Relaxed structures: Mo4S3Se4Te

A uniaxial stress strained Mo4S3Se4Te along [010]. Positive strain is tensile. Indices refer to the conventional cell of the ordered crystal (Cm). The atoms and the rest of the lattice relaxed, so that the only stress is the imposed one.

Mo4S3Se4Te (Cm), relaxed in r2SCAN+D3(BJ) (VASP):
{"group": "Cm", "cell": {"a": 26.537, "b": 3.279, "c": 5.672, "beta": 102.34}, "sites": [["Mo", "2a", 0.1306, 0, 0.4643], ["Mo", "2a", 0.1309, 0.5, 0.9645], ["Mo", "2a", 0.3685, 0, 0.0277], ["Mo", "2a", 0.3688, 0.5, 0.5421], ["S", "2a", 0.1889, 0.5, 0.3567], ["S", "2a", 0.1889, 0, 0.8552], ["S", "2a", 0.3103, 0, 0.6419], ["Se", "2a", 0.066, 0, 0.7342], ["Se", "2a", 0.0661, 0.5, 0.2321], ["Se", "2a", 0.3053, 0.5, 0.1396], ["Se", "2a", 0.4342, 0, 0.7668], ["Te", "2a", 0.4414, 0.5, 0.275]]}

Mo4S3Se4Te (Cm), relaxed in PBE+D3(BJ) (VASP):
{"group": "Cm", "cell": {"a": 25.965, "b": 3.255, "c": 5.629, "beta": 102.52}, "sites": [["Mo", "2a", 0.1308, 0, 0.8041], ["Mo", "2a", 0.1312, 0.5, 0.2907], ["Mo", "2a", 0.3693, 0, 0.7027], ["Mo", "2a", 0.3698, 0.5, 0.2035], ["S", "2a", 0.1912, 0.5, 0.0227], ["S", "2a", 0.3096, 0.5, 0.4756], ["S", "2a", 0.3097, 0, 0.9777], ["Se", "2a", 0.0631, 0.5, 0.8958], ["Se", "2a", 0.1965, 0, 0.5308], ["Se", "2a", 0.4364, 0, 0.1019], ["Se", "2a", 0.4365, 0.5, 0.605], ["Te", "2a", 0.0559, 0, 0.3895]]}

Mo4S3Se4Te (Cm), -1.6% uniaxial strain along [010], relaxed in r2SCAN+D3(BJ) (VASP):
{"group": "Cm", "cell": {"a": 26.611, "b": 3.226, "c": 5.693, "beta": 102.35}, "sites": [["Mo", "2a", 0.1312, 0, 0.8048], ["Mo", "2a", 0.1316, 0.5, 0.2911], ["Mo", "2a", 0.369, 0, 0.7022], ["Mo", "2a", 0.3694, 0.5, 0.2027], ["S", "2a", 0.1899, 0.5, 0.0231], ["S", "2a", 0.311, 0.5, 0.4757], ["S", "2a", 0.311, 0, 0.9773], ["Se", "2a", 0.0657, 0.5, 0.9], ["Se", "2a", 0.1948, 0, 0.5306], ["Se", "2a", 0.434, 0, 0.0984], ["Se", "2a", 0.434, 0.5, 0.6007], ["Te", "2a", 0.0585, 0, 0.3936]]}

Mo4S3Se4Te (Cm), -1.6% uniaxial strain along [010], relaxed in PBE+D3(BJ) (VASP):
{"group": "Cm", "cell": {"a": 26.031, "b": 3.203, "c": 5.648, "beta": 102.52}, "sites": [["Mo", "2a", 0.1308, 0, 0.8042], ["Mo", "2a", 0.1313, 0.5, 0.291], ["Mo", "2a", 0.3693, 0, 0.7024], ["Mo", "2a", 0.3698, 0.5, 0.2031], ["S", "2a", 0.1913, 0.5, 0.0246], ["S", "2a", 0.3095, 0.5, 0.4739], ["S", "2a", 0.3096, 0, 0.9761], ["Se", "2a", 0.063, 0.5, 0.8973], ["Se", "2a", 0.1967, 0, 0.5326], ["Se", "2a", 0.4365, 0, 0.1004], ["Se", "2a", 0.4366, 0.5, 0.6036], ["Te", "2a", 0.0557, 0, 0.3909]]}

Mo4S3Se4Te (Cm), -0.8% uniaxial strain along [010], relaxed in r2SCAN+D3(BJ) (VASP):
{"group": "Cm", "cell": {"a": 26.572, "b": 3.253, "c": 5.683, "beta": 102.35}, "sites": [["Mo", "2a", 0.1312, 0, 0.458], ["Mo", "2a", 0.1315, 0.5, 0.9724], ["Mo", "2a", 0.3691, 0, 0.0355], ["Mo", "2a", 0.3694, 0.5, 0.5356], ["S", "2a", 0.1898, 0.5, 0.3576], ["S", "2a", 0.311, 0.5, 0.1453], ["S", "2a", 0.3111, 0, 0.6438], ["Se", "2a", 0.0657, 0.5, 0.2325], ["Se", "2a", 0.1947, 0, 0.8599], ["Se", "2a", 0.434, 0, 0.7685], ["Se", "2a", 0.434, 0.5, 0.2664], ["Te", "2a", 0.0585, 0, 0.7244]]}

Mo4S3Se4Te (Cm), -0.8% uniaxial strain along [010], relaxed in PBE+D3(BJ) (VASP):
{"group": "Cm", "cell": {"a": 25.998, "b": 3.229, "c": 5.639, "beta": 102.52}, "sites": [["Mo", "2a", 0.1308, 0, 0.8042], ["Mo", "2a", 0.1312, 0.5, 0.2909], ["Mo", "2a", 0.3693, 0, 0.7025], ["Mo", "2a", 0.3698, 0.5, 0.2033], ["S", "2a", 0.1912, 0.5, 0.0237], ["S", "2a", 0.3096, 0.5, 0.4747], ["S", "2a", 0.3096, 0, 0.9769], ["Se", "2a", 0.063, 0.5, 0.8966], ["Se", "2a", 0.1966, 0, 0.5317], ["Se", "2a", 0.4365, 0, 0.1011], ["Se", "2a", 0.4366, 0.5, 0.6043], ["Te", "2a", 0.0558, 0, 0.3902]]}

Mo4S3Se4Te (Cm), +0.8% uniaxial strain along [010], relaxed in r2SCAN+D3(BJ) (VASP):
{"group": "Cm", "cell": {"a": 26.503, "b": 3.305, "c": 5.662, "beta": 102.33}, "sites": [["Mo", "2a", 0.1312, 0, 0.4584], ["Mo", "2a", 0.1315, 0.5, 0.9728], ["Mo", "2a", 0.3691, 0, 0.035], ["Mo", "2a", 0.3694, 0.5, 0.5351], ["S", "2a", 0.1897, 0.5, 0.3593], ["S", "2a", 0.3111, 0.5, 0.1437], ["S", "2a", 0.3112, 0, 0.6422], ["Se", "2a", 0.0658, 0.5, 0.2344], ["Se", "2a", 0.1946, 0, 0.8615], ["Se", "2a", 0.4339, 0, 0.7668], ["Se", "2a", 0.4339, 0.5, 0.2647], ["Te", "2a", 0.0586, 0, 0.7262]]}

Mo4S3Se4Te (Cm), +0.8% uniaxial strain along [010], relaxed in PBE+D3(BJ) (VASP):
{"group": "Cm", "cell": {"a": 25.932, "b": 3.281, "c": 5.62, "beta": 102.51}, "sites": [["Mo", "2a", 0.1308, 0, 0.804], ["Mo", "2a", 0.1312, 0.5, 0.2906], ["Mo", "2a", 0.3693, 0, 0.7029], ["Mo", "2a", 0.3698, 0.5, 0.2036], ["S", "2a", 0.1911, 0.5, 0.0218], ["S", "2a", 0.3097, 0.5, 0.4765], ["S", "2a", 0.3097, 0, 0.9786], ["Se", "2a", 0.0632, 0.5, 0.8951], ["Se", "2a", 0.1964, 0, 0.53], ["Se", "2a", 0.4364, 0, 0.1026], ["Se", "2a", 0.4365, 0.5, 0.6057], ["Te", "2a", 0.0559, 0, 0.3888]]}

Mo4S3Se4Te (Cm), +1.6% uniaxial strain along [010], relaxed in r2SCAN+D3(BJ) (VASP):
{"group": "Cm", "cell": {"a": 26.468, "b": 3.331, "c": 5.651, "beta": 102.32}, "sites": [["Mo", "2a", 0.1312, 0, 0.8037], ["Mo", "2a", 0.1315, 0.5, 0.2899], ["Mo", "2a", 0.3691, 0, 0.7035], ["Mo", "2a", 0.3694, 0.5, 0.204], ["S", "2a", 0.1896, 0.5, 0.019], ["S", "2a", 0.3112, 0.5, 0.4796], ["S", "2a", 0.3112, 0, 0.9811], ["Se", "2a", 0.0659, 0.5, 0.8964], ["Se", "2a", 0.1946, 0, 0.5267], ["Se", "2a", 0.4338, 0, 0.1018], ["Se", "2a", 0.4339, 0.5, 0.604], ["Te", "2a", 0.0587, 0, 0.3903]]}

Mo4S3Se4Te (Cm), +1.6% uniaxial strain along [010], relaxed in PBE+D3(BJ) (VASP):
{"group": "Cm", "cell": {"a": 25.898, "b": 3.307, "c": 5.61, "beta": 102.5}, "sites": [["Mo", "2a", 0.1308, 0, 0.8038], ["Mo", "2a", 0.1312, 0.5, 0.2904], ["Mo", "2a", 0.3693, 0, 0.7031], ["Mo", "2a", 0.3698, 0.5, 0.2039], ["S", "2a", 0.191, 0.5, 0.0208], ["S", "2a", 0.3098, 0.5, 0.4775], ["S", "2a", 0.3098, 0, 0.9795], ["Se", "2a", 0.0632, 0.5, 0.8942], ["Se", "2a", 0.1964, 0, 0.529], ["Se", "2a", 0.4363, 0, 0.1034], ["Se", "2a", 0.4364, 0.5, 0.6064], ["Te", "2a", 0.056, 0, 0.388]]}

Mo4S3Se4Te (Cm), +1.6% uniaxial strain along [010], other dimensions held, relaxed in r2SCAN+D3(BJ) (VASP):
{"group": "Cm", "cell": {"a": 26.541, "b": 3.331, "c": 5.672, "beta": 102.34}, "sites": [["Mo", "2a", 0.1306, 0, 0.4656], ["Mo", "2a", 0.1309, 0.5, 0.9657], ["Mo", "2a", 0.3686, 0, 0.0264], ["Mo", "2a", 0.3689, 0.5, 0.5412], ["S", "2a", 0.1885, 0.5, 0.3584], ["S", "2a", 0.1886, 0, 0.8571], ["S", "2a", 0.3106, 0, 0.64], ["Se", "2a", 0.0663, 0, 0.7365], ["Se", "2a", 0.0664, 0.5, 0.2345], ["Se", "2a", 0.3057, 0.5, 0.1378], ["Se", "2a", 0.4339, 0, 0.7643], ["Te", "2a", 0.4411, 0.5, 0.2725]]}

Mo4S3Se4Te (Cm), +1.6% uniaxial strain along [010], other dimensions held, relaxed in PBE+D3(BJ) (VASP):
{"group": "Cm", "cell": {"a": 25.965, "b": 3.307, "c": 5.629, "beta": 102.51}, "sites": [["Mo", "2a", 0.1308, 0, 0.8039], ["Mo", "2a", 0.1311, 0.5, 0.2902], ["Mo", "2a", 0.3694, 0, 0.7031], ["Mo", "2a", 0.3698, 0.5, 0.2038], ["S", "2a", 0.1908, 0.5, 0.0209], ["S", "2a", 0.31, 0.5, 0.4774], ["S", "2a", 0.31, 0, 0.9794], ["Se", "2a", 0.0634, 0.5, 0.8947], ["Se", "2a", 0.1961, 0, 0.529], ["Se", "2a", 0.4361, 0, 0.103], ["Se", "2a", 0.4362, 0.5, 0.6059], ["Te", "2a", 0.0562, 0, 0.3885]]}
